Cubic TiIr2 from first principles

This crystal was modelled from TiCo2 (Fd-3m) by replacing Co by Ir.

r2SCAN: meta-GGA DFT (VASP), gave the structure
PBEsol: plane-wave DFT (GPAW), relaxed for itself
MACE-MPA-0: machine-learned potential, relaxed for itself

Computing times, on virtual CPUs of a shared AMD EPYC server
Method | k-points | One run
r2SCAN (VASP) | 11×11×11 | not given
r2SCAN (GPAW) | 11×11×11 | 2.7 min on 8 CPUs
PBEsol (GPAW) | 11×11×11 | 76 s on 6 CPUs
r2SCAN-L (VASP) | 11×11×11 | not given
revTPSS (VASP) | 11×11×11 | not given
MACE-MPA-0 | n/a | under 1 s on 1 CPU
One run is the wall time to compute the 6-atom cell from scratch, at fixed geometry with those k-points, plus any analysis of its bands, orbitals and charges, which differs between methods.

A machine-learned potential finds that this structure, once disturbed, distorts and gains at least 200 meV per atom. The density of states is a broadened average over interpolated bands, and can be 20% or more from the value at the Fermi level itself.

The crystal is cubic (Fd-3m). Its primitive cell in fractional coordinates:
a, b, c = 5.121, 5.121, 5.121 Å; α, β, γ = 60°, 60°, 60°
Ti 0.75 0.75 0.75
Ti 0.5 0.5 0.5
Ir 0.125 0.125 0.125
Ir 0.625 0.125 0.125
Ir 0.125 0.125 0.625
Ir 0.125 0.625 0.125

Method | Formation energy (eV/atom) | Volume per atom (Å³) | Bulk modulus (GPa) | Density of states within 0.4 eV of E_F (states/eV per atom)
r2SCAN | −0.431 | 15.82 | n/a | 1.18
PBEsol | −0.359 | 15.53 | n/a | 1.21
MACE-MPA-0 | −0.402 | 15.97 | 226 | n/a

It has no band gap in r2SCAN, and the states at the Fermi level are mainly Ir d and Ti d.

At 0 K, MACE-MPA-0 finds it unstable, with imaginary vibration at the zone centre (down to 81i cm⁻¹).